KScS2 (C2)

This crystal was built from KAlS2 (C2) by replacing Al by Sc.

The geometry is from r2SCAN (VASP, 450 eV cutoff) under symmetry constraints. Single-point runs followed with the hybrid r2SCAN0 (VASP). Values from PBEsol (VASP) and the machine-learned potential PET-MAD-S 1.6 follow a separate relaxation.

Computing times, on virtual CPUs of a shared AMD EPYC server
Method | k-points | One run
r2SCAN (VASP) | 4×4×5 | 5.5 min on 2 CPUs
PBEsol (VASP) | 4×4×5 | 5.6 min on 1 CPU
mBEEF (VASP) | 4×4×5 | 11 min on 1 CPU
r2SCAN0 (VASP) | 2×2×3 | 4.4 min on 6 CPUs
PET-MAD-S 1.6 | n/a | under 1 s on 1 CPU
One run is the wall time to compute the 8-atom cell from scratch, at fixed geometry with those k-points, plus any analysis of its bands, orbitals and charges, which differs between methods.

The formation energy's elemental references include the S8 molecule. r2SCAN0 is a global hybrid on r2SCAN. r2SCAN0 typically makes a semiconductor's gap 0.7 eV too wide.

data_KScS2
_symmetry_space_group_name_H-M 'C2'
_symmetry_Int_Tables_number 5
_cell_length_a 12.937
_cell_length_b 6.938
_cell_length_c 6.58
_cell_angle_alpha 90
_cell_angle_beta 106.73
_cell_angle_gamma 90
loop_
_atom_site_label
_atom_site_fract_x
_atom_site_fract_y
_atom_site_fract_z
Sc1 0 0.5733 0
Sc2 0 0.5961 0.5
S1 0.3992 0.2719 0.1842
S2 0.1144 0.4234 0.3245
K1 0.1846 0.0028 0.2585

K has 4 S at 3.12 to 3.50 Å; Sc has 4 S at 2.44 to 2.45 Å.

Method | Band gap (eV) | Formation energy (eV/atom) | Volume per atom (Å³) | Bulk modulus (GPa)
r2SCAN | 3.03 | −1.792 | 35.35 | n/a
r2SCAN0 | 4.70 | n/a | n/a | n/a
PBEsol | 2.58 | −1.549 | 34.38 | n/a
PET-MAD-S 1.6 | n/a | −1.819 | 35.19 | 11

In r2SCAN the gap is nearly direct; the valence edge is mainly S p; the conduction edge is mainly Sc d. The hybrid HSE06 in the program VASP has no result, as it relaxes the crystal to another structure.

A sample of this composition has been made, with a cell that fits R-3m (Havlák et al., 2015).

At 0 K, PET-MAD-S 1.6 finds no imaginary vibration in a supercell of 64 atoms.